Relaxed structures: VCrFe2

Films of VCrFe2 with (110) faces were cut to different thicknesses. Each has the bulk's composition, and bare surfaces. The in-plane lattice was held at the bulk's, and all atoms relaxed.

The (110) surface of VCrFe2 (F-43m), 4.0 Å film, spin-polarized, relaxed in PBEsol:
8
Lattice="5.6317 0 0 0 3.9822 0 0 0 14.9912" pbc="T T F"
V 2.722 1.991 6.485
Fe 1.349 0 6.633
Fe 0.003 1.991 6.569
Cr 4.372 0 6.68
Cr 1.557 1.991 8.311
Fe 2.819 0 8.422
Fe 4.165 1.991 8.358
V 5.538 0 8.506

The (110) surface of VCrFe2 (F-43m), 6.0 Å film, spin-polarized, relaxed in PBEsol (doubtful):
12
Lattice="5.6317 0 0 0 3.9822 0 0 0 16.9825" pbc="T T F"
V 2.751 1.991 6.51
Fe 1.415 0 6.567
Cr 4.292 0 6.598
Fe 5.599 1.991 6.556
Fe 2.841 0 8.491
V 5.622 0 8.491
Cr 1.466 1.991 8.491
Fe 4.194 1.991 8.491
Fe 1.415 0 10.415
Cr 4.292 0 10.385
Fe 5.599 1.991 10.426
V 2.751 1.991 10.472

The (110) surface of VCrFe2 (F-43m), 8.0 Å film, spin-polarized, relaxed in PBEsol:
16
Lattice="5.6317 0 0 0 3.9822 0 0 0 18.9737" pbc="T T F"
V 2.773 1.991 6.495
Fe 1.407 0 6.563
Cr 4.28 0 6.6
Fe 5.601 1.991 6.553
Fe 2.825 0 8.474
V 5.618 0 8.494
Cr 1.443 1.991 8.465
Fe 4.213 1.991 8.489
Fe 1.397 0 10.485
Cr 4.258 0 10.509
Fe 0.009 1.991 10.499
V 2.802 1.991 10.479
Fe 2.785 0 12.421
Cr 1.464 1.991 12.374
Fe 4.223 1.991 12.41
V 5.589 0 12.479
